Computed properties of Y6Bi2SbO6 (Fmmm)

This crystal was built from Y2BiO2 (I4/mmm) by replacing 33.3% of the Bi by Sb in an ordered pattern.

How was it computed?
VASP relaxed the cell in r2SCAN, with PBE PAW potentials (O, Y_sv, Sb, Bi_d), a 520 eV cutoff, Gaussian smearing of 0.1 eV. A copy was also relaxed with PBEsol (VASP) and the machine-learned potential MACE-MPA-0.

Computing times, on virtual CPUs of a shared Intel Xeon server
Method | k-points | One run
r2SCAN (VASP) | 6×6×6 | not given
r2SCAN (GPAW) | 6×6×6 | 43 min on 8 CPUs
PBEsol (VASP) | 6×6×6 | not given
MS0 (VASP) | 6×6×6 | not given
MACE-MPA-0 | n/a | under 1 s on 1 CPU
One run is the wall time to compute the 15-atom cell from scratch, at fixed geometry with those k-points, plus any analysis of its bands, orbitals and charges, which differs between methods.

The density of states is a broadened average over interpolated bands, and can be 20% or more from the value at the Fermi level itself.

Where are the atoms?
The crystal is orthorhombic (Fmmm). Its primitive cell in extended XYZ format, in Å:
15
Lattice="-3.8608 -3.8608 0 1.9304 1.9304 6.709 -7.7191 3.8583 0" pbc="T T T"
O -7.722 1.931 3.354
O -3.858 -1.934 3.354
O -3.86 1.929 3.354
O -5.792 3.862 3.354
O -1.927 -0.003 3.354
O -5.79 -0.001 3.354
Y 0 0 4.467
Y -3.855 -0.006 4.455
Y -7.725 0.003 4.455
Y -5.794 1.934 2.254
Y -1.93 -1.93 2.242
Y -1.925 1.925 2.254
Sb 0 0 0
Bi -3.888 0.028 0
Bi -7.692 -0.03 0

What does the calculation predict?
Method | Formation energy (eV/atom) | Volume per atom (Å³) | Density of states within 0.4 eV of E_F (states/eV per atom)
r2SCAN | −3.001 | 19.99 | 0.14
PBEsol | −2.809 | 19.43 | 0.14
MACE-MPA-0 | −2.773 | 20.28 | n/a

It has no band gap in r2SCAN.

What is known of its stability?
At 0 K, MACE-MPA-0 finds a vibration that is very soft or unstable.